Orthorhombic Hf2ZrCo3Zn3In3 from first principles

Hf2ZrCo3Zn3In3 was built from ZrCoZnIn (F-43m) by replacing 66.7% of the Zr by Hf in an ordered pattern.

Method
The geometry is from r2SCAN (500 eV cutoff) under symmetry constraints. Values from the hybrid HSE06, PBEsol and the machine-learned potential PET-OMat-S follow a separate relaxation.

Computing times, on virtual CPUs of a shared AMD EPYC server
Method | k-points | One run
r2SCAN | 7×7×7 | 4.9 min on 1 CPU
PBEsol | 7×7×7 | 2.5 min on 1 CPU
r2SCAN+rVV10 | 7×7×7 | 2.2 min on 1 CPU
HSE06 | 7×7×7 | 72 s on 16 CPUs
PET-OMat-S | n/a | under 1 s on 1 CPU
One run is the wall time to compute the 12-atom cell from scratch, at fixed geometry with those k-points, plus any analysis of its bands, orbitals and charges, which differs between methods.

The properties listed below are for a state with no moment on Co. A review of the runs doubts the band gap from r2SCAN, as a threshold in the analysis may have set a very small gap to zero, or decided whether a gap counts as direct.

Properties
Property | r2SCAN | HSE06 | PBEsol | PET-OMat-S
Band gap (eV) | 0.00 | 0.16 | 0.00 | n/a
Formation energy (eV/atom) | −0.144 | −0.025 | −0.203 | −0.168
Volume per atom (Å³) | 15.96 | 15.97 | 15.70 | 16.38
Bulk modulus (GPa) | n/a | n/a | 141 | 123
Shear modulus (GPa) | n/a | n/a | 42 | 38
Debye temperature from elasticity (K) | n/a | n/a | 271 | 261

It has no band gap in r2SCAN.

Stability
At 0 K, r2SCAN finds no imaginary vibration at the zone centre.

Structure
data_Hf2ZrCo3Zn3In3
_symmetry_space_group_name_H-M 'Imm2'
_symmetry_Int_Tables_number 44
_cell_length_a 4.485
_cell_length_b 13.457
_cell_length_c 6.344
_cell_angle_alpha 90
_cell_angle_beta 90
_cell_angle_gamma 90
loop_
_atom_site_label
_atom_site_fract_x
_atom_site_fract_y
_atom_site_fract_z
Co1 0 0.3319 0.2527
Co2 0 0 0.2447
Zn1 0 0.3317 0.747
Zn2 0 0 0.7559
Hf1 0 0.1672 0.0002
Zr1 0.5 0 0.4995
In1 0 0.1654 0.4998
In2 0.5 0 0.0004